Crystal record: Li2Eu (Fd-3m)

Li2Eu was modelled from Li2Ca (Fd-3m) by replacing Ca by Eu.

Method
PBEsol: plane-wave DFT (VASP), gave the structure
PET-OMat-S: machine-learned potential, relaxed for itself
r2SCAN: meta-GGA DFT (VASP), relaxed for itself

Computing times, on virtual CPUs of a shared Intel Xeon server
Method | k-points | One run
PBEsol (VASP) | 7×7×7 | 1.7 min on 8 CPUs
r2SCAN (VASP) | 7×7×7 | 4.8 min on 6 CPUs
PET-OMat-S | n/a | under 1 s on 1 CPU
One run is the wall time to compute the 6-atom cell from scratch, at fixed geometry with those k-points, plus any analysis of its bands, orbitals and charges, which differs between methods.

PBEsol: Without U the 4f levels lie too near the Fermi level. r2SCAN: Without U the 4f levels lie too near the Fermi level. The density of states is a broadened average over interpolated bands, and can be 20% or more from the value at the Fermi level itself. The spins were started parallel, and another order may lie lower.

Properties
Property | Method and value
Formation energy (eV/atom) | PBEsol gives 0.018, PET-OMat-S gives 0.009, r2SCAN gives −0.019
Spin moment per atom (μB) | PBEsol gives 2.55, r2SCAN gives 2.67
Volume per atom (Å³) | PBEsol gives 26.57, PET-OMat-S gives 28.38, r2SCAN gives 28.42
Bulk modulus (GPa) | PET-OMat-S gives 16
Density of states at E_F (states/eV per atom) | PBEsol gives 0.91, r2SCAN gives 0.90

It has no band gap in PBEsol, and the states at the Fermi level are mainly Eu f.

Stability
At 0 K, PET-OMat-S finds no imaginary vibration in a supercell of 48 atoms.

Structure
The crystal is cubic (Fd-3m). Its primitive cell in extended XYZ format, in Å:
6
Lattice="0 4.3034 4.3034 4.3034 0 4.3034 4.3034 4.3034 0" pbc="T T T"
Li 3.228 3.228 5.379
Li 3.228 5.379 3.228
Li 5.379 5.379 5.379
Li 5.379 3.228 3.228
Eu 2.152 2.152 2.152
Eu 0 0 0